Relaxed structures: ThFeH6

In ThFeH6, one Th atom in 4 was replaced by Y, Lu or U. All runs used one cell of 32 atoms, in which the atoms and the lattice relaxed.

ThFeH6 (R-3m), relaxed in PBEsol (VASP):
{"group": "R-3m", "cell": {"a": 4.374, "c": 10.741}, "sites": [["Fe", "3b", 0, 0, 0.5], ["H", "18h", 0.0202, 0.5101, 0.9074], ["Th", "3a", 0, 0, 0]]}

ThFeH6 (R-3m), relaxed in r2SCAN (VASP):
{"group": "R-3m", "cell": {"a": 4.401, "c": 11.068}, "sites": [["Fe", "3b", 0, 0, 0.5], ["H", "18h", 0.0102, 0.5051, 0.9085], ["Th", "3a", 0, 0, 0]]}

Y substituting for Th in ThFeH6 (R-3m), 1 in 4, spin-polarized, relaxed in PBEsol (VASP):
{"group": "R-3m", "cell": {"a": 8.738, "c": 10.671}, "sites": [["Fe", "3b", 0, 0, 0.5], ["Fe", "9d", 0, 0.5, 0.5], ["H", "18h", 0.0802, 0.1604, 0.7546], ["H", "18h", 0.089, 0.178, 0.5732], ["H", "36i", 0.0129, 0.252, 0.0952], ["Th", "9e", 0, 0.5, 0], ["Y", "3a", 0, 0, 0]]}

Y substituting for Th in ThFeH6 (R-3m), 1 in 4, spin-polarized, relaxed in r2SCAN (VASP):
{"group": "R-3m", "cell": {"a": 8.792, "c": 11.013}, "sites": [["Fe", "3b", 0, 0, 0.5], ["Fe", "9d", 0, 0.5, 0.5], ["H", "18h", 0.0825, 0.1649, 0.7545], ["H", "18h", 0.0862, 0.1725, 0.5748], ["H", "36i", 0.0079, 0.2499, 0.0942], ["Th", "9e", 0, 0.5, 0], ["Y", "3a", 0, 0, 0]]}

Y substituting for Th in ThFeH6 (R-3m), 1 in 4, spin-polarized, relaxed in HSE06 (VASP):
{"group": "R-3m", "cell": {"a": 8.738, "c": 10.967}, "sites": [["Fe", "3b", 0, 0, 0.5], ["Fe", "9d", 0, 0.5, 0.5], ["H", "18h", 0.0808, 0.1616, 0.7559], ["H", "18h", 0.0876, 0.1751, 0.5748], ["H", "36i", 0.0102, 0.2517, 0.0948], ["Th", "9e", 0, 0.5, 0], ["Y", "3a", 0, 0, 0]]}

Lu substituting for Th in ThFeH6 (R-3m), 1 in 4, spin-polarized, relaxed in PBEsol (VASP):
{"group": "R-3m", "cell": {"a": 8.707, "c": 10.661}, "sites": [["Fe", "3b", 0, 0, 0.5], ["Fe", "9d", 0, 0.5, 0.5], ["H", "18h", 0.0806, 0.1612, 0.7533], ["H", "18h", 0.0895, 0.1791, 0.5726], ["H", "36i", 0.0132, 0.2495, 0.095], ["Lu", "3a", 0, 0, 0], ["Th", "9e", 0, 0.5, 0]]}

Lu substituting for Th in ThFeH6 (R-3m), 1 in 4, spin-polarized, relaxed in r2SCAN (VASP):
{"group": "R-3m", "cell": {"a": 8.757, "c": 10.993}, "sites": [["Fe", "3b", 0, 0, 0.5], ["Fe", "9d", 0, 0.5, 0.5], ["H", "18h", 0.083, 0.166, 0.7529], ["H", "18h", 0.0867, 0.1735, 0.5744], ["H", "36i", 0.0086, 0.2473, 0.0943], ["Lu", "3a", 0, 0, 0], ["Th", "9e", 0, 0.5, 0]]}

Lu substituting for Th in ThFeH6 (R-3m), 1 in 4, spin-polarized, relaxed in HSE06 (VASP):
{"group": "R-3m", "cell": {"a": 8.714, "c": 10.966}, "sites": [["Fe", "3b", 0, 0, 0.5], ["Fe", "9d", 0, 0.5, 0.5], ["H", "18h", 0.0811, 0.1622, 0.755], ["H", "18h", 0.0879, 0.1758, 0.5744], ["H", "36i", 0.0105, 0.2498, 0.0948], ["Lu", "3a", 0, 0, 0], ["Th", "9e", 0, 0.5, 0]]}

U substituting for Th in ThFeH6 (R-3m), 1 in 4, spin-polarized, relaxed in PBEsol (VASP):
{"group": "R-3m", "cell": {"a": 8.671, "c": 10.686}, "sites": [["Fe", "3b", 0, 0, 0.5], ["Fe", "9d", 0, 0.5, 0.5], ["H", "18h", 0.0779, 0.1558, 0.7582], ["H", "18h", 0.0895, 0.1791, 0.573], ["H", "36i", 0.0113, 0.2497, 0.091], ["Th", "9e", 0, 0.5, 0], ["U", "3a", 0, 0, 0]]}
